Mg2Cd2Hg4Te3Se5 (I4mm)

This crystal was derived from MgCdHg2S4 (P4mm; itself made from CdS by substitution) by replacing S by Te, then replacing 62.5% of the Te by Se in an ordered pattern.

Method
Structure relaxed by r2SCAN in the program VASP. Also run on that structure: the hybrid HSE06 (VASP). Relaxed separately: PBEsol (VASP).

Computing times, on virtual CPUs of a shared AMD EPYC server
Method | k-points | One run
r2SCAN (VASP) | 5×5×5 | not given
r2SCAN (GPAW) | 5×5×5 | 83 min on 8 CPUs
PBEsol (VASP) | 5×5×5 | not given
LAK (VASP) | 5×5×5 | not given
mBEEF (VASP) | 5×5×5 | not given
HSE06 (VASP) | 6×6×6 | not given
One run is the wall time to compute the 16-atom cell from scratch, at fixed geometry with those k-points, plus any analysis of its bands, orbitals and charges, which differs between methods. HSE06 (VASP) takes its exact exchange from every second k-point along each axis.

A machine-learned potential finds that this structure, once disturbed, distorts and gains at least 9 meV per atom. HSE06 tends to make a metal's bands too wide and its moments too large, so a GGA is often nearer to measurement. The density of states is a broadened average over interpolated bands, and can be 20% or more from the value at the Fermi level itself.

Structure
The crystal is tetragonal (I4mm). Its primitive cell in fractional coordinates:
a, b, c = 5.798, 5.798, 12.55 Å; α, β, γ = 103.36°, 103.36°, 90°
Mg 0.0015 0.0015 0.003
Mg 0.5015 0.5015 0.003
Se 0.3813 0.3813 0.7626
Se 0.8813 0.8813 0.7626
Se 0.7478 0.2478 0.4955
Se 0.118 0.118 0.236
Se 0.618 0.618 0.236
Te 0.2481 0.7481 0.4962
Te 0.9976 0.4976 0.9952
Te 0.5028 0.0028 0.0057
Cd 0.1216 0.6216 0.2432
Cd 0.6294 0.1294 0.2588
Hg 0.3783 0.8783 0.7567
Hg 0.8712 0.3712 0.7424
Hg 0.2508 0.2508 0.5015
Hg 0.7508 0.7508 0.5015

Stability
At 0 K, the machine-learned potential PET-OMat-S finds it unstable, with imaginary vibration in a supercell of 64 atoms (down to 88i cm⁻¹).

Properties
Method | Formation energy (eV/atom) | Volume per atom (Å³) | Density of states within 0.4 eV of E_F (states/eV per atom)
r2SCAN | −0.429 | 24.92 | 0.37
HSE06 | n/a | n/a | 0.31
PBEsol | −0.349 | 24.11 | 0.38

It has no band gap in r2SCAN, and the states at the Fermi level are mainly Se p and Te p. It has none in HSE06 either.